Hexagonal Hf3V4Fe3Si6 from first principles

The starting structure is that of Ta3V7Si6 (P-62m), with the V on one of its sites replaced by Fe, and Ta replaced by Hf.

VASP relaxed the atoms and the lattice in PBE, with PBE PAW potentials (Si, V_pv, Fe_pv, Hf_pv), a 520 eV cutoff, Gaussian smearing of 0.1 eV and 4×4×6 k-points along the computed cell's own vectors. The spins are collinear and spin–orbit coupling is left out, so no moment has an orbital part. An atom's moment is the part within a sphere round it, so the atoms' moments needn't add up to the cell's. In a test, such moments on V to Ni lay typically 0.2 to 0.4 μB from measured ordered moments. In a test, a search of spin orders like the one below ended with antiparallel spins for three in four known antiferromagnets, and with parallel ones for seven in eight ferromagnets.

Computing times, on virtual CPUs of a shared Intel Xeon server
Method | k-points | Work | Runs | Total CPU time
PBE (VASP) | 4×4×6 | 1 cell of 16 atoms, relaxed | 4 | 63 min
A total includes any relaxation, mostly from another method's geometry, and further runs for band edges, spin states, other properties or references, whose cells and meshes can differ.

The PBE formation energy is against the pure elements, each relaxed by the same method, and has no fitted corrections. In a test on known compounds, such values lay typically 0.05 eV per atom from measured enthalpies, and over 0.18 in one case of ten. It doesn't show whether the crystal is stable against other compounds.

The crystal is hexagonal, P-62m (No. 189), with a = 7.375 Å, c = 4.914 Å. These and the sites are of the conventional cell, and the computed one has 16 atoms.

Element | Site | Position | Spin moment in PBE (μB)
Si | 3g | 0, 0.3891, 1/2 | −0.02
Si | 3f | 0, 0.5904, 0 | −0.01
V | 4h | 1/3, 2/3, 0.2508 | 0.12
Fe | 3g | 0, 0.7250, 1/2 | 2.03
Hf | 3f | 0, 0.2348, 0 | 0.02

Net spin moment of the 16-atom cell: PBE gives 6.37 μB
Formation energy: PBE gives −0.459 eV/atom
Volume: PBE gives 14.47 Å³ per atom

In PBE the state given has parallel spins, and no gap or one of under 0.1 eV. Its spins started with sizes of 2.5 μB on V and 3 μB on Fe. The crystal was first relaxed from a start with parallel spins, and one other pattern of signs was then tried at that geometry. The first state is the one given. The other had antiparallel spins that don't cancel, with a net moment of 2.58 μB for this cell, and lay 25 meV per atom of Fe above it. An order that wasn't tried may lie lower. The relaxation kept the symmetry of the atoms and their starting spins. Any distortions of under 0.02 Å were then averaged out.